Computed properties of Zr2N2O (I4/mmm)

This crystal was derived from Ti2N2O (Cmc21; itself made from Si2N2O by substitution) by replacing Ti by Ge, then replacing Ge by Zr.

How was it computed?
Our DFT code relaxed the cell in PBEsol, with our DFT code's soft PAW datasets, plane waves to 420 eV, Gaussian smearing of 0.02 eV. That geometry also served for the hybrid HSE06@PBE (GPAW). A copy was also relaxed with the machine-learned potential MACE-MPA-0.

Computing times, on virtual CPUs of a shared Intel Xeon (Granite Rapids) server
Method | k-points | One run
PBEsol (our DFT code) | 6×6×5 | 63 s on 1 CPU
r2SCAN (our DFT code) | 6×6×5 | 68 s on 1 CPU
HSE06@PBE (GPAW) | 3×3×3 | not given
MACE-MPA-0 | n/a | under 1 s on 1 CPU
One run is the wall time to compute the 10-atom cell from scratch, at fixed geometry with those k-points, plus any analysis of its bands, orbitals and charges, which differs between methods.

An atom moved by 1.0 Å as the cell relaxed, so its bonds may not be those that it was built with. The HSE06@PBE k-mesh misses a band edge, which was reached by a step of 0.23 eV along the PBEsol bands.

Where are the atoms?
data_Zr2N2O
_symmetry_space_group_name_H-M 'I4/mmm'
_symmetry_Int_Tables_number 139
_cell_length_a 3.99
_cell_length_b 3.99
_cell_length_c 11.008
_cell_angle_alpha 90
_cell_angle_beta 90
_cell_angle_gamma 90
loop_
_atom_site_label
_atom_site_fract_x
_atom_site_fract_y
_atom_site_fract_z
N1 0 0.5 0.25
O1 0 0 0.5
Zr1 0 0 0.3223

What does the calculation predict?
Property | Method and value
Band gap (eV) | PBEsol gives 1.54, HSE06@PBE gives 2.87
Formation energy (eV/atom) | PBEsol gives −2.187, MACE-MPA-0 gives −2.073
Volume per atom (Å³) | PBEsol gives 17.53, MACE-MPA-0 gives 18.28
Bulk modulus (GPa) | PBEsol gives 157, MACE-MPA-0 gives 131
Shear modulus (GPa) | PBEsol gives 39, MACE-MPA-0 gives 19

In PBEsol the valence edge is mainly N p; the conduction edge is mainly Zr d.

What is known of its stability?
At 0 K, PBEsol finds no imaginary vibration at the zone centre.